Relaxed structures: AgGaSTe

The amount of Ge in AgGaSTe was varied, by putting it in place of one Ga atom in cells of 32 and 16 atoms. In each cell the atoms and the lattice relaxed.

AgGaSTe (I212121), relaxed in r2SCAN+SOC:
{"group": "I2_12_12_1", "cell": {"a": 5.86, "b": 6.282, "c": 11.177}, "sites": [["Ag", "4c", 0, 0.25, 0.593], ["Ga", "4c", 0, 0.25, 0.1156], ["S", "4b", 0.25, 0.449, 0], ["Te", "4a", 0.2446, 0, 0.25]]}

Ge substituting for Ga in AgGaSTe (I212121), 12.5% Ge, relaxed in r2SCAN:
32
Lattice="-5.9276 -6.3028 0 -5.8713 6.2495 0 -5.8994 -0.0267 -11.2237" pbc="T T T"
S -13.305 -3.522 -11.211
S -10.307 0.278 -11.211
Ag -11.806 -1.622 -10.19
Ag -11.778 4.654 -10.153
Ge -14.742 1.502 -10.009
Ga -8.842 1.529 -9.913
Te -10.304 -3.134 -8.377
Te -13.308 -0.111 -8.377
Te -7.409 -0.023 -8.391
Te -10.275 3.082 -8.391
Ga -8.866 -1.555 -6.871
Ga -8.819 4.613 -6.871
Ag -11.836 1.521 -6.67
Ag -5.848 1.537 -6.67
S -7.387 -2.818 -5.605
S -4.426 -0.373 -5.605
S -10.343 -0.327 -5.574
S -7.341 3.385 -5.574
Ag -8.87 -4.747 -4.656
Ag -8.842 1.529 -4.512
Ga -11.806 -1.622 -4.31
Ga -5.906 -1.596 -4.299
Te -10.313 -3.176 -2.854
Te -7.371 6.234 -2.854
Te -4.52 -3.193 -2.772
Te -7.293 0.001 -2.772
Ga -6.001 -4.779 -1.318
Ga -5.812 1.587 -1.318
Ag -8.829 -1.595 -1.085
Ag -2.984 -1.597 -1.085
S -10.432 0.184 -0.04
S -7.253 2.874 -0.04

Ge substituting for Ga in AgGaSTe (I212121), 12.5% Ge, relaxed in PBEsol:
32
Lattice="-5.8489 -6.1655 0 -5.7896 6.1097 0 -5.8193 -0.0279 -11.3006" pbc="T T T"
S -13.124 -3.399 -11.291
S -10.168 0.219 -11.291
Ag -11.646 -1.59 -10.262
Ag -11.616 4.547 -10.194
Ge -14.541 1.465 -10.077
Ga -8.721 1.493 -9.981
Te -10.198 -3.067 -8.443
Te -13.094 -0.114 -8.443
Te -7.273 -0.019 -8.445
Te -10.17 3.004 -8.445
Ga -8.749 -1.523 -6.926
Ga -8.694 4.508 -6.926
Ag -11.684 1.48 -6.721
Ag -5.759 1.505 -6.721
S -7.29 -2.806 -5.646
S -10.205 -0.272 -5.614
S -4.363 -0.318 -5.646
S -7.238 3.258 -5.614
Ag -8.751 -4.645 -4.672
Ag -8.721 1.493 -4.547
Ga -11.646 -1.59 -4.335
Ga -5.827 -1.562 -4.325
Te -10.133 -3.101 -2.868
Te -1.52 -0.023 -2.868
Te -4.426 -3.129 -2.794
Te -7.228 0.004 -2.794
Ga -5.922 -4.679 -1.332
Ga -5.732 1.555 -1.332
Ag -8.705 -1.552 -1.093
Ag -2.949 -1.572 -1.093
S -10.285 0.129 -0.037
S -7.158 2.856 -0.037

Ge substituting for Ga in AgGaSTe (I212121), 12.5% Ge, relaxed in r2SCAN+SOC:
32
Lattice="-5.9241 -6.2984 0 -5.8685 6.2456 0 -5.8963 -0.0264 -11.2397" pbc="T T T"
S -13.297 -3.519 -11.227
S -10.302 0.277 -11.227
Ag -11.8 -1.621 -10.209
Ag -11.772 4.651 -10.171
Ge -14.734 1.502 -10.021
Ga -8.838 1.528 -9.927
Te -10.302 -3.131 -8.388
Te -13.297 -0.111 -8.388
Te -7.404 -0.024 -8.404
Te -10.271 3.081 -8.404
Ga -8.861 -1.555 -6.881
Ga -8.814 4.611 -6.881
Ag -11.827 1.522 -6.677
Ag -5.848 1.535 -6.677
S -7.383 -2.818 -5.614
S -4.424 -0.371 -5.614
S -10.337 -0.325 -5.581
S -7.338 3.382 -5.581
Ag -8.865 -4.744 -4.663
Ag -8.838 1.528 -4.52
Ga -11.8 -1.621 -4.316
Ga -5.903 -1.594 -4.305
Te -10.306 -3.173 -2.858
Te -7.369 6.229 -2.858
Te -4.515 -3.189 -2.776
Te -7.291 0.001 -2.776
Ga -5.997 -4.775 -1.321
Ga -5.81 1.586 -1.321
Ag -8.824 -1.594 -1.083
Ag -2.983 -1.595 -1.083
S -10.424 0.183 -0.042
S -7.251 2.874 -0.042

Ge substituting for Ga in AgGaSTe (I212121), 12.5% Ge, relaxed in HSE06:
32
Lattice="-5.975 -6.2996 0 -5.9245 6.2521 0 -5.9498 -0.0237 -11.2661" pbc="T T T"
S -13.418 -3.513 -11.256
S -10.394 0.28 -11.256
Ag -11.881 4.659 -10.157
Ag -11.906 -1.616 -10.142
Ge -14.868 1.51 -10.053
Ga -8.918 1.533 -9.97
Te -10.361 -3.142 -8.4
Te -13.451 -0.091 -8.4
Te -7.503 -0.031 -8.436
Te -10.333 3.098 -8.436
Ga -8.936 -1.558 -6.881
Ga -8.901 4.625 -6.881
Ag -11.908 1.538 -6.761
Ag -5.928 1.529 -6.761
S -7.443 -2.819 -5.628
S -4.469 -0.367 -5.628
S -10.427 -0.328 -5.6
S -7.41 3.395 -5.6
Ag -8.944 -4.742 -4.595
Ag -8.918 1.533 -4.463
Ga -11.906 -1.616 -4.349
Ga -5.956 -1.593 -4.331
Te -10.438 -3.173 -2.864
Te -13.374 -0.059 -2.864
Te -4.579 -3.182 -2.782
Te -7.333 -0.004 -2.782
Ga -6.045 -4.767 -1.306
Ga -5.867 1.582 -1.306
Ag -8.924 -1.592 -1.149
Ag -2.989 -1.593 -1.149
S -10.518 0.201 -0.037
S -7.319 2.866 -0.037

Ge substituting for Ga in AgGaSTe (I212121), 25% Ge, relaxed in r2SCAN:
16
Lattice="-2.9368 3.1028 -5.6494 2.9368 -3.1028 -5.6494 -5.9922 -6.3182 0" pbc="T T T"
Te -1.487 -0.003 -8.483
Te -4.427 -3.097 -8.409
Ga -3.095 -7.92 -6.939
Ga -2.927 -1.529 -6.939
Ag -5.934 -4.751 -6.754
Ag -0.088 -4.698 -6.754
S -7.524 -2.988 -5.66
S -4.371 -0.255 -5.66
S -4.516 -6.631 -5.626
S -1.505 -2.818 -5.626
Ag -3.011 -4.725 -4.59
Ag -2.952 1.537 -4.619
Ge -5.948 -1.622 -4.398
Ga -0.015 -1.565 -4.341
Te -4.532 -3.25 -2.759
Te -1.48 -0.025 -2.834

Ge substituting for Ga in AgGaSTe (I212121), 25% Ge, relaxed in PBEsol:
16
Lattice="-2.8949 3.0307 -5.6818 2.8949 -3.0307 -5.6818 -5.9203 -6.1842 0" pbc="T T T"
Te -4.4 -3.026 -8.469
Te -1.426 0.01 -8.521
Ga -3.062 -7.753 -6.987
Ga -2.89 -1.493 -6.987
Ag -5.844 -4.636 -6.791
Ag -0.109 -4.61 -6.791
S -4.461 -6.439 -5.66
S -7.426 -2.98 -5.692
S -1.492 -2.806 -5.66
S -4.317 -0.204 -5.692
Ag -2.976 -4.623 -4.626
Ag -2.911 1.5 -4.612
Ge -5.871 -1.592 -4.431
Ga -0.016 -1.531 -4.364
Te -4.448 -3.189 -2.787
Te -1.502 -0.041 -2.839

Ge substituting for Ga in AgGaSTe (I212121), 25% Ge, relaxed in r2SCAN+SOC:
16
Lattice="-2.9369 3.0995 -5.6563 2.9369 -3.0995 -5.6563 -5.9938 -6.3129 0" pbc="T T T"
Te -1.483 -0.002 -8.493
Te -4.425 -3.096 -8.419
Ga -3.1 -7.913 -6.949
Ga -2.924 -1.528 -6.949
Ag -5.934 -4.745 -6.758
Ag -0.089 -4.696 -6.758
S -7.53 -2.989 -5.671
S -4.367 -0.253 -5.671
S -4.519 -6.622 -5.631
S -1.505 -2.819 -5.631
Ag -3.012 -4.72 -4.592
Ag -2.952 1.536 -4.623
Ge -5.949 -1.621 -4.41
Ga -0.015 -1.564 -4.346
Te -4.536 -3.246 -2.762
Te -1.484 -0.027 -2.837

Ge substituting for Ga in AgGaSTe (I212121), 25% Ge, relaxed in HSE06:
16
Lattice="-2.9642 3.1089 -5.6644 2.9642 -3.1089 -5.6644 -6.0343 -6.3174 0" pbc="T T T"
Te -1.532 -0.018 -8.518
Te -4.435 -3.114 -8.422
Ga -3.112 -7.914 -6.941
Ga -2.949 -1.537 -6.941
Ag -6.007 -4.767 -6.83
Ag -0.053 -4.684 -6.83
S -7.575 -2.966 -5.678
S -4.414 -0.267 -5.678
S -4.549 -6.63 -5.64
S -1.511 -2.821 -5.64
Ag -2.977 1.542 -4.603
Ag -3.03 -4.726 -4.514
Ge -5.995 -1.617 -4.415
Ga -0.013 -1.567 -4.368
Te -1.458 -0.007 -2.854
Te -4.59 -3.229 -2.758
